Co2Ni2B3 (C2/c)

The starting structure is that of Ni4B3 (C2/c), with the Ni on one of its sites replaced by Co.

Method
VASP relaxed the atoms and the lattice in PBE, with PBE PAW potentials (B, Co, Ni_pv), a 520 eV cutoff, Gaussian smearing of 0.1 eV and 7×7×4 k-points along the computed cell's own vectors. The spins are collinear and spin–orbit coupling is left out, so no moment has an orbital part. An atom's moment is the part within a sphere round it, so the atoms' moments needn't add up to the cell's.

Computing times, on virtual CPUs of a shared server
Method | k-points | Work | Runs | Total CPU time
PBE (VASP) | 7×7×4 | 1 cell of 14 atoms, relaxed | 7 | 21 h
A total includes any relaxation, mostly from another method's geometry, and further runs for band edges, spin states, other properties or references, whose cells and meshes can differ.

The PBE formation energy is against the pure elements, each relaxed by the same method, and has no fitted corrections. In a test on known compounds, such values lay typically 0.05 eV per atom from measured enthalpies, and over 0.18 in one case of ten. It doesn't show whether the crystal is stable against other compounds.

Results
Property | Method and value
Net spin moment of the 14-atom cell | PBE gives 0.00 μB
Formation energy | PBE gives −0.286 eV/atom
Volume | PBE gives 8.38 Å³ per atom

In PBE the state given has no atom with a moment of 0.1 μB or more, and no gap or one of under 0.1 eV. Its spins started with sizes of 2.5 μB on Co and 1.5 μB on Ni. The crystal was first relaxed from a start with parallel spins, and two other patterns of signs were then tried at that geometry. Both ended with much the same moments as the first. An order that wasn't tried may lie lower. The relaxation kept the symmetry of the atoms and their starting spins. Any distortions of under 0.02 Å were then averaged out.

Structure
The crystal is monoclinic, C2/c (No. 15), with a = 6.302 Å, b = 4.901 Å, c = 7.720 Å, β = 100.2°. These and the sites are of the conventional cell, and the computed one has 14 atoms.

Element | Site | Position | Spin moment in PBE (μB)
B | 8f | 0.2621, 0.4278, 0.0570 | 0.00
B | 4e | 0, 0.0765, 3/4 | 0.00
Co | 8f | 0.0407, 0.2455, 0.4935 | 0.00
Ni | 8f | 0.2953, 0.0730, 0.2111 | 0.00